Tetragonal Sr2RuPbO6 from first principles

Sr2RuPbO6 was built from Ba2TiSnO6 (P4mm; itself made from BaTiO3 by substitution) by replacing Ba by Sr, then replacing Sn by Pb, then replacing Ti by Nb, then replacing Nb by Ru.

Structure relaxed by PBEsol in the program VASP. Relaxed separately: the machine-learned potential MACE-MPA-0.

Computing times, on virtual CPUs of a shared server
Method | k-points | One run
PBEsol (VASP) | 8×8×4 | 5.8 min on 2 CPUs
MACE-MPA-0 | n/a | under 1 s on 1 CPU
One run is the wall time to compute the 10-atom cell from scratch, at fixed geometry with those k-points, plus any analysis of its bands, orbitals and charges, which differs between methods.

A machine-learned potential finds that this structure, once disturbed, distorts and gains at least 95 meV per atom. PBEsol often misses the gap of magnetic compounds like this one. Bulk Sr2RuPbO6 was computed with parallel spins. At its relaxed geometry under PBEsol, one antiparallel start ends about 25 meV per magnetic atom higher, and no other order was tried. A review of the runs doubts the spin moment per atom, volume per atom and formation energy from LDA (SIESTA), as the run may have ended in a false, metastable or unconverged electronic or spin state.

The crystal is tetragonal (P4/mmm). Its primitive cell in POSCAR format:
Sr2RuPbO6
1.0
-4.0843 0 0
0 -4.0843 0
0 0 8.2709
O Ru Pb Sr
6 1 1 2
Direct
0 0.5 0.036
0.5 0 0.036
0 0 0.3031
0 0.5 0.536
0.5 0 0.536
0 0 0.7689
0 0 0.536
0 0 0.036
0.5 0.5 0.304
0.5 0.5 0.768

Formation energy (eV/atom): PBEsol gives −1.739, MACE-MPA-0 gives −1.794
Spin moment per atom (μB): PBEsol gives 0.24
Volume per atom (Å³): PBEsol gives 13.80, MACE-MPA-0 gives 14.25
Bulk modulus (GPa): MACE-MPA-0 gives 121

It has no band gap in PBEsol, and the states at the Fermi level are mainly Ru d and O p. Local-orbital LDA in the program SIESTA disagrees on the spin moment per atom, giving 0.00 μB.

At 0 K, MACE-MPA-0 finds it unstable, with imaginary vibration at the zone centre (down to 117i cm⁻¹).